Relaxed structures: Mg2Y3Sc

Films of Mg2Y3Sc with (101) faces were cut to different thicknesses. Each has the bulk's composition, and bare surfaces. Indices refer to the conventional cell of the ordered crystal (P4/mmm). On the tetragonal axes of the simpler crystal in which Mg and Sc aren't told apart, (101) is of the type {301}. The in-plane lattice was held at the bulk's, and all atoms relaxed.

The (101) surface of Mg2Y3Sc (P4/mmm), 3.5 Å film, relaxed in r2SCAN:
6
Lattice="12.8554 0 0 0 3.7134 0 0 0 15.3412" pbc="T T F"
Mg 1.676 1.857 6.313
Y 8.199 0 6.694
Y 11.824 0 7.671
Sc 5.396 1.857 7.671
Y 2.593 0 8.647
Mg 9.116 1.857 9.029

The (101) surface of Mg2Y3Sc (P4/mmm), 3.5 Å film, relaxed in PBEsol:
6
Lattice="12.8034 0 0 0 3.627 0 0 0 15.3412" pbc="T T F"
Mg 1.678 1.814 6.311
Y 8.133 0 6.695
Y 11.776 0 7.671
Sc 5.374 1.814 7.671
Y 2.616 0 8.646
Mg 9.071 1.814 9.03

The (101) surface of Mg2Y3Sc (P4/mmm), 7.0 Å film, relaxed in r2SCAN:
12
Lattice="12.8554 0 0 0 3.7134 0 0 0 18.8196" pbc="T T F"
Y 8.075 0 6.681
Mg 1.702 1.857 6.852
Sc 5.229 1.857 7.178
Y 11.67 0 7.604
Mg 9.338 1.857 9.024
Y 3.222 0 9.115
Y 6.539 0 9.705
Mg 0.423 1.857 9.795
Y 10.946 0 11.216
Sc 4.532 1.857 11.641
Mg 8.058 1.857 11.968
Y 1.686 0 12.139

The (101) surface of Mg2Y3Sc (P4/mmm), 7.0 Å film, relaxed in PBEsol:
12
Lattice="12.8034 0 0 0 3.627 0 0 0 18.8196" pbc="T T F"
Y 8.04 0 6.738
Mg 1.698 1.814 6.858
Sc 5.22 1.814 7.213
Y 11.589 0 7.628
Y 3.227 0 9.125
Mg 9.284 1.814 9.065
Y 6.494 0 9.694
Mg 0.437 1.814 9.754
Y 10.936 0 11.191
Sc 4.501 1.814 11.607
Mg 8.024 1.814 11.961
Y 1.681 0 12.082

The (101) surface of Mg2Y3Sc (P4/mmm), 10.4 Å film, relaxed in r2SCAN:
18
Lattice="12.8554 0 0 0 3.7134 0 0 0 22.2981" pbc="T T F"
Mg 1.847 1.857 6.479
Y 8.163 0 6.594
Sc 5.351 1.857 7.367
Y 11.943 0 7.679
Y 2.931 0 8.873
Mg 9.44 1.857 8.866
Y 6.799 0 9.794
Mg 0.457 1.857 10.089
Y 10.792 0 11.149
Sc 4.365 1.857 11.149
Mg 8.273 1.857 12.209
Y 1.93 0 12.504
Y 5.798 0 13.425
Mg 12.145 1.857 13.432
Y 9.642 0 14.619
Sc 3.379 1.857 14.932
Y 0.567 0 15.704
Mg 6.882 1.857 15.819

The (101) surface of Mg2Y3Sc (P4/mmm), 10.4 Å film, relaxed in PBEsol:
18
Lattice="12.8034 0 0 0 3.627 0 0 0 22.2981" pbc="T T F"
Mg 1.806 1.814 6.53
Y 8.058 0 6.693
Sc 5.299 1.814 7.502
Y 11.864 0 7.73
Y 2.86 0 8.927
Mg 9.384 1.814 8.912
Y 6.768 0 9.848
Mg 0.411 1.814 10.096
Y 10.749 0 11.149
Sc 4.347 1.814 11.149
Mg 8.283 1.814 12.202
Y 1.926 0 12.45
Y 5.834 0 13.371
Mg 12.113 1.814 13.386
Y 9.634 0 14.568
Sc 3.395 1.814 14.796
Y 0.636 0 15.605
Mg 6.888 1.814 15.768

The (101) surface of Mg2Y3Sc (P4/mmm), 13.9 Å film, relaxed in r2SCAN:
24
Lattice="12.8554 0 0 0 3.7134 0 0 0 25.7766" pbc="T T F"
Y 8.105 0 6.574
Mg 1.776 1.857 6.671
Sc 5.327 1.857 7.138
Y 11.749 0 7.533
Y 3.211 0 8.902
Mg 9.384 1.857 8.91
Y 6.687 0 9.732
Mg 0.489 1.857 9.737
Y 10.958 0 11.167
Sc 4.349 1.857 11.372
Mg 8.343 1.857 12.078
Y 1.637 0 12.225
Y 6.061 0 13.552
Mg 12.211 1.857 13.699
Sc 3.349 1.857 14.405
Y 9.595 0 14.609
Y 1.011 0 16.045
Mg 7.209 1.857 16.04
Y 4.487 0 16.875
Mg 11.169 1.857 16.867
Y 8.804 0 18.244
Sc 2.37 1.857 18.638
Mg 5.921 1.857 19.106
Y 12.448 0 19.202

The (101) surface of Mg2Y3Sc (P4/mmm), 13.9 Å film, relaxed in PBEsol:
24
Lattice="12.8034 0 0 0 3.627 0 0 0 25.7766" pbc="T T F"
Y 8.052 0 6.71
Mg 1.716 1.814 6.747
Sc 5.302 1.814 7.23
Y 11.638 0 7.623
Y 3.19 0 8.97
Mg 9.303 1.814 9.025
Y 6.583 0 9.785
Mg 0.479 1.814 9.768
Y 10.937 0 11.212
Sc 4.292 1.814 11.422
Mg 8.312 1.814 12.072
Y 1.623 0 12.237
Y 6.043 0 13.539
Mg 12.158 1.814 13.705
Sc 3.375 1.814 14.354
Y 9.533 0 14.565
Y 1.084 0 15.991
Mg 7.188 1.814 16.009
Y 4.476 0 16.806
Mg 11.166 1.814 16.752
Y 8.832 0 18.154
Sc 2.364 1.814 18.547
Mg 5.951 1.814 19.029
Y 12.418 0 19.067
